Computed properties of Y2V2CSi2 (C2/m)

This crystal was built from Y2Cr2CSi2 (C2/m) by replacing Cr by V.

How was it computed?
Structure relaxed by r2SCAN in the program VASP. Relaxed separately: PBEsol (Quantum ESPRESSO) and the machine-learned potential PET-OMat-S.

Computing times, on virtual CPUs of a shared Intel Xeon server
Method | k-points | One run
r2SCAN (VASP) | 12×12×7 | not given
r2SCAN (GPAW) | 12×12×7 | 12 min on 8 CPUs
PBEsol (Quantum ESPRESSO) | 12×12×7 | not given
PET-OMat-S | n/a | under 1 s on 1 CPU
One run is the wall time to compute the 7-atom cell from scratch, at fixed geometry with those k-points, plus any analysis of its bands, orbitals and charges, which differs between methods.

The formation energy's elemental references include diamond-cubic C. The density of states is a broadened average over interpolated bands, and can be 20% or more from the value at the Fermi level itself.

What does the calculation predict?
Formation energy (eV/atom): r2SCAN gives −0.731, PBEsol gives −0.670, PET-OMat-S gives −0.652
Volume per atom (Å³): r2SCAN gives 16.91, PBEsol gives 16.43, PET-OMat-S gives 16.87
Bulk modulus (GPa): PET-OMat-S gives 121
Density of states at E_F (states/eV per atom): r2SCAN gives 0.61, PBEsol gives 0.79

It has no band gap in r2SCAN, and the states at the Fermi level are mainly V d.

What is known of its stability?
At 0 K, PET-OMat-S finds no imaginary vibration in a supercell of 56 atoms.

Where are the atoms?
The crystal is monoclinic (C2/m). Its primitive cell in JSON:
{"lattice_angstrom": [[5.4086, -1.9043, 0.013], [5.4086, 1.9043, 0.013], [-4.1315, 0.0, 5.7372]], "species": ["C", "Si", "Si", "V", "V", "Y", "Y"], "fractional": [[0.0, 0.0, 0.0], [0.1373, 0.1373, 0.6712], [0.8627, 0.8627, 0.3288], [0.2063, 0.2063, 0.0793], [0.7937, 0.7937, 0.9207], [0.4319, 0.4319, 0.7103], [0.5681, 0.5681, 0.2897]]}